Relaxed structures: Rh2NiAl4

Films of Rh2NiAl4 were cut with (0001), (11-20) or (10-11) faces. Each has the bulk's composition, and bare surfaces. Indices refer to the conventional cell of the ordered crystal (R-3m). The in-plane lattice was held at the bulk's, and all atoms relaxed.

The (0001) surface of Rh2NiAl4 (R-3m), 13.3 Å film, relaxed in r2SCAN+rVV10:
14
Lattice="4.1315 0 0 -2.0658 3.578 0 0 0 24.8288" pbc="T T F"
Al 2.066 1.193 6.651
Rh 0 0 7.548
Al 0 2.385 8.085
Ni 2.066 1.193 9.135
Al 0 0 10.051
Rh 0 2.385 10.637
Al 2.066 1.193 11.677
Al 0 2.385 13.152
Rh 2.066 1.193 14.191
Al 0 0 14.778
Ni 0 2.385 15.694
Al 2.066 1.193 16.744
Rh 0 0 17.28
Al 0 2.385 18.177

The (11-20) surface of Rh2NiAl4 (R-3m), 10.3 Å film, relaxed in r2SCAN:
35
Lattice="7.0902 0.0025 0 -2.4188 6.749 0 0 0 21.2687" pbc="T T F"
Al 5.835 0.822 6.469
Rh 1.082 1.675 6.548
Rh 3.59 5.077 6.548
Al -1.164 5.929 6.469
Al 3.45 2.556 6.556
Ni -1.209 3.374 6.625
Al 1.221 4.195 6.556
Al 2.414 0.868 8.53
Al 2.257 5.883 8.53
Ni 0 0 8.574
Rh 4.799 1.714 8.566
Al 0.104 2.56 8.575
Al 4.567 4.192 8.575
Rh -0.128 5.038 8.566
Al 5.753 0.8 10.634
Rh 1.063 1.648 10.634
Al 3.438 2.501 10.634
Ni -1.209 3.374 10.634
Al 1.233 4.251 10.634
Rh 3.608 5.104 10.634
Al -1.081 5.951 10.634
Ni 0 0 12.695
Al 2.414 0.868 12.739
Rh 4.799 1.714 12.703
Al 0.104 2.56 12.694
Al 4.567 4.192 12.694
Rh -0.128 5.038 12.703
Al 2.257 5.883 12.739
Ni -1.209 3.374 14.643
Rh 1.082 1.675 14.721
Al 3.45 2.556 14.712
Al 1.221 4.195 14.712
Rh 3.59 5.077 14.721
Al 5.835 0.822 14.8
Al -1.164 5.929 14.8

The (11-20) surface of Rh2NiAl4 (R-3m), 10.3 Å film, relaxed in PBEsol:
35
Lattice="7.0759 0.0004 0 -2.4158 6.7408 0 0 0 21.2687" pbc="T T F"
Al 5.821 0.817 6.46
Al 3.442 2.55 6.548
Al 1.218 4.191 6.548
Al -1.161 5.924 6.46
Rh 1.077 1.674 6.557
Ni -1.208 3.37 6.636
Rh 3.583 5.067 6.557
Al 2.41 0.867 8.534
Al 2.25 5.874 8.534
Ni 0 0 8.581
Rh 4.791 1.707 8.563
Al 0.106 2.56 8.581
Al 4.554 4.181 8.581
Rh -0.131 5.034 8.563
Al 5.74 0.798 10.634
Rh 1.062 1.646 10.634
Al 3.433 2.494 10.634
Ni -1.208 3.37 10.634
Al 1.227 4.247 10.634
Rh 3.598 5.095 10.634
Al -1.08 5.943 10.634
Ni 0 0 12.687
Al 2.41 0.867 12.734
Rh 4.791 1.707 12.705
Al 0.106 2.56 12.687
Al 4.554 4.181 12.687
Rh -0.131 5.034 12.705
Al 2.25 5.874 12.734
Ni -1.208 3.37 14.632
Rh 1.077 1.674 14.712
Al 3.442 2.55 14.721
Al 1.218 4.191 14.721
Rh 3.583 5.067 14.712
Al 5.821 0.817 14.809
Al -1.161 5.924 14.809

The (11-20) surface of Rh2NiAl4 (R-3m), 10.3 Å film, relaxed in r2SCAN+rVV10:
35
Lattice="7.0737 0.0013 0 -2.4143 6.7364 0 0 0 21.2687" pbc="T T F"
Al 5.815 0.817 6.467
Al -1.156 5.92 6.467
Rh 1.075 1.672 6.554
Al 3.442 2.547 6.555
Ni -1.207 3.368 6.632
Al 1.218 4.191 6.555
Rh 3.584 5.066 6.554
Al 2.409 0.867 8.534
Al 2.25 5.871 8.534
Ni 0 0 8.576
Rh 4.791 1.709 8.568
Al 0.107 2.557 8.579
Al 4.552 4.181 8.579
Rh -0.131 5.028 8.568
Al 5.737 0.797 10.634
Rh 1.059 1.644 10.634
Al 3.43 2.494 10.634
Ni -1.207 3.368 10.634
Al 1.229 4.244 10.634
Rh 3.6 5.094 10.634
Al -1.078 5.941 10.634
Ni 0 0 12.693
Al 2.409 0.867 12.735
Rh 4.791 1.709 12.7
Al 0.107 2.557 12.69
Al 4.552 4.181 12.69
Rh -0.131 5.028 12.7
Al 2.25 5.871 12.735
Ni -1.207 3.368 14.637
Rh 1.075 1.672 14.715
Al 3.442 2.547 14.714
Al 1.218 4.191 14.714
Rh 3.584 5.066 14.715
Al 5.815 0.817 14.802
Al -1.156 5.92 14.802

The (10-11) surface of Rh2NiAl4 (R-3m), 14.1 Å film, relaxed in r2SCAN:
28
Lattice="7.0902 0.0021 0 -1.2094 3.9586 0 0 0 26.2669" pbc="T T F"
Al 1.124 0.343 6.651
Rh 4.736 3.611 7.001
Al 2.439 2.909 7.572
Ni 0.048 2.179 7.818
Al 4.715 1.441 8.203
Rh 2.288 0.699 8.748
Al 5.719 3.911 9.165
Al 1.279 2.555 10.048
Rh 6.015 1.838 10.463
Al 3.652 1.116 10.909
Ni 1.212 0.37 11.36
Al 4.655 3.586 11.828
Rh 2.271 2.858 12.27
Al -0.114 2.129 12.716
Al 2.536 0.775 13.551
Rh 0.151 0.046 13.997
Al 3.648 3.279 14.439
Ni 1.21 2.534 14.907
Al 5.861 1.79 15.357
Rh 3.497 1.068 15.804
Al 1.143 0.349 16.219
Al 2.584 2.953 17.101
Rh 0.134 2.205 17.519
Al 4.797 1.466 18.063
Ni 2.374 0.725 18.449
Al 5.864 3.955 18.695
Rh 3.567 3.254 19.266
Al 1.298 2.561 19.616

The (10-11) surface of Rh2NiAl4 (R-3m), 14.1 Å film, relaxed in PBEsol:
28
Lattice="7.0759 0.0003 0 -1.2079 3.9538 0 0 0 26.2669" pbc="T T F"
Al 1.128 0.345 6.644
Rh 4.732 3.607 7.013
Al 2.436 2.906 7.569
Ni 0.044 2.175 7.831
Al 4.706 1.438 8.208
Rh 2.282 0.697 8.752
Al 5.709 3.905 9.177
Al 1.278 2.552 10.048
Rh 6.002 1.834 10.469
Al 3.643 1.113 10.908
Ni 1.208 0.369 11.364
Al 4.644 3.58 11.831
Rh 2.265 2.853 12.269
Al -0.117 2.126 12.719
Al 2.533 0.774 13.548
Rh 0.152 0.046 13.998
Al 3.641 3.274 14.436
Ni 1.209 2.531 14.903
Al 5.849 1.787 15.359
Rh 3.49 1.066 15.798
Al 1.138 0.348 16.219
Al 2.576 2.948 17.09
Rh 0.134 2.202 17.515
Al 4.787 1.462 18.059
Ni 2.372 0.725 18.436
Al 5.848 3.948 18.698
Rh 3.552 3.247 19.254
Al 1.288 2.555 19.623

The (10-11) surface of Rh2NiAl4 (R-3m), 14.1 Å film, relaxed in r2SCAN+rVV10:
28
Lattice="7.0737 0.0011 0 -1.2071 3.9512 0 0 0 26.2669" pbc="T T F"
Al 1.126 0.344 6.653
Rh 4.726 3.604 7.009
Al 2.43 2.903 7.574
Ni 0.044 2.173 7.828
Al 4.701 1.436 8.213
Rh 2.279 0.696 8.757
Al 5.703 3.902 9.173
Al 1.279 2.551 10.052
Rh 6.002 1.834 10.467
Al 3.643 1.113 10.913
Ni 1.208 0.369 11.364
Al 4.643 3.578 11.83
Rh 2.264 2.852 12.272
Al -0.118 2.124 12.717
Al 2.534 0.774 13.55
Rh 0.152 0.047 13.995
Al 3.64 3.272 14.437
Ni 1.208 2.529 14.903
Al 5.847 1.786 15.354
Rh 3.488 1.065 15.8
Al 1.137 0.347 16.215
Al 2.579 2.948 17.094
Rh 0.137 2.202 17.51
Al 4.789 1.463 18.054
Ni 2.372 0.725 18.439
Al 5.852 3.948 18.693
Rh 3.557 3.247 19.258
Al 1.29 2.554 19.613
